Relaxed structures: LaCuAl3

Films of LaCuAl3 with (100) faces were cut to different thicknesses. Each has the bulk's composition, and bare surfaces. The in-plane lattice was held at the bulk's, and all atoms relaxed.

LaCuAl3 (I4mm), relaxed in PBEsol (VASP):
{"group": "I4mm", "cell": {"a": 4.253, "c": 10.618}, "sites": [["Al", "2a", 0, 0, 0.5961], ["Al", "4b", 0, 0.5, 0.2538], ["Cu", "2a", 0, 0, 0.3697], ["La", "2a", 0, 0, 0.0027]]}

The (100) surface of LaCuAl3 (I4mm), 4.3 Å film, relaxed in PBEsol (VASP):
10
Lattice="10.618 0 0 0 4.2528 0 0 0 15.1266" pbc="T T F"
Al 2.716 0 6.446
Al 1.087 2.126 6.377
Al 7.929 0 6.612
Cu 9.258 2.126 6.611
La 5.3 2.126 6.677
La 10.609 0 8.449
Cu 3.949 0 8.515
Al 2.62 2.126 8.514
Al 6.396 0 8.749
Al 8.025 2.126 8.68

The (100) surface of LaCuAl3 (I4mm), 6.4 Å film, relaxed in PBEsol (VASP):
15
Lattice="10.618 0 0 0 4.2528 0 0 0 17.2531" pbc="T T F"
Al 2.762 0 6.44
Al 1.184 2.126 6.396
La 5.202 2.126 6.481
Al 8.005 0 6.719
Cu 9.333 2.126 6.704
La 0.112 0 8.627
Cu 3.844 0 8.627
Al 6.166 0 8.627
Al 2.66 2.126 8.627
Al 7.804 2.126 8.627
Al 8.005 0 10.534
Cu 9.333 2.126 10.549
Al 2.762 0 10.813
La 5.202 2.126 10.772
Al 1.184 2.126 10.857

The (100) surface of LaCuAl3 (I4mm), 8.5 Å film, relaxed in PBEsol (VASP):
20
Lattice="10.618 0 0 0 4.2528 0 0 0 19.3797" pbc="T T F"
Al 1.174 2.126 6.367
Al 7.918 0 6.534
La 5.296 2.126 6.507
Al 2.77 0 6.551
Cu 9.269 2.126 6.553
La 10.614 0 8.524
Al 2.686 2.126 8.625
Al 7.928 2.126 8.603
Cu 3.931 0 8.699
Al 6.303 0 8.653
Al 0.994 2.126 10.727
Cu 9.24 2.126 10.681
Al 2.619 0 10.777
Al 7.995 0 10.755
La 5.305 2.126 10.855
Cu 3.96 0 12.827
Al 2.609 2.126 12.846
Al 8.079 2.126 12.829
La 10.605 0 12.873
Al 6.483 0 13.013

The (100) surface of LaCuAl3 (I4mm), 10.6 Å film, relaxed in PBEsol (VASP):
25
Lattice="10.618 0 0 0 4.2528 0 0 0 21.5063" pbc="T T F"
Al 1.165 2.126 6.373
Al 2.746 0 6.539
Al 7.951 0 6.519
La 5.306 2.126 6.495
Cu 9.276 2.126 6.572
Cu 3.941 0 8.65
Al 6.328 0 8.608
La 10.612 0 8.553
Al 2.669 2.126 8.628
Al 7.949 2.126 8.625
Al 2.663 0 10.753
Al 8 0 10.753
Al 0.995 2.126 10.753
La 5.31 2.126 10.753
Cu 9.215 2.126 10.753
Cu 3.941 0 12.857
Al 6.328 0 12.898
Al 2.669 2.126 12.878
Al 7.949 2.126 12.882
La 10.612 0 12.953
Cu 9.276 2.126 14.935
Al 2.746 0 14.968
Al 7.951 0 14.987
La 5.306 2.126 15.012
Al 1.165 2.126 15.133
